Crystal record: Pb5S4Te (I-4m2)

Pb5S4Te was derived from Hg5S4Te (I-4m2; itself made from Zn5S4Se by substitution) by replacing Hg by Pb.

VASP relaxed the cell in PBEsol, with PBE PAW potentials (S, Te, Pb_d), a 450 eV cutoff, Gaussian smearing of 0.02 eV. That geometry also served for the hybrid HSE06 (VASP) and mBJ (VASP). A copy was also relaxed with the machine-learned potential PET-OMat-S.

Computing times, on virtual CPUs of a shared Intel Xeon server
Method | k-points | One run
PBEsol (VASP) | 6×6×6 | 5.9 min on 1 CPU
mBJ (VASP) | 6×6×6 | 5.1 min on 2 CPUs
HSE06 (VASP) | 3×3×3 | 4.3 min on 16 CPUs
PET-OMat-S | n/a | under 1 s on 1 CPU
One run is the wall time to compute the 10-atom cell from scratch, at fixed geometry with those k-points, plus any analysis of its bands, orbitals and charges, which differs between methods.

A machine-learned potential finds that this structure, once disturbed, distorts and gains at least 153 meV per atom. Spin-orbit coupling is left out of the properties listed below, though the crystal holds Pb and Te. The formation energy's elemental references include the S8 molecule.

Band gap (eV): PBEsol gives 0.38, HSE06 gives 0.92, mBJ gives 1.22
Formation energy (eV/atom): PBEsol gives −0.249, PET-OMat-S gives −0.359
Volume per atom (Å³): PBEsol gives 36.94, PET-OMat-S gives 38.60
Harmonic-mean electron mass (m_e): PBEsol gives 0.647
Harmonic-mean hole mass (m_e): PBEsol gives 0.57, mBJ gives 0.69

In PBEsol the gap is nearly direct; the valence edge is mainly S p; the conduction edge is mainly Pb p.

At 0 K, PET-OMat-S finds a vibration that is very soft or unstable.

Tetragonal, I-4m2 (No. 119), with a = 4.758 Å, c = 32.635 Å
S 4f (0, 1/2, 0.1417), 4f (1/2, 0, 0.0472)
Te 2d (1/2, 0, 1/4)
Pb 4e (0, 0, 0.3115), 4e (0, 0, 0.0944), 2b (0, 0, 1/2)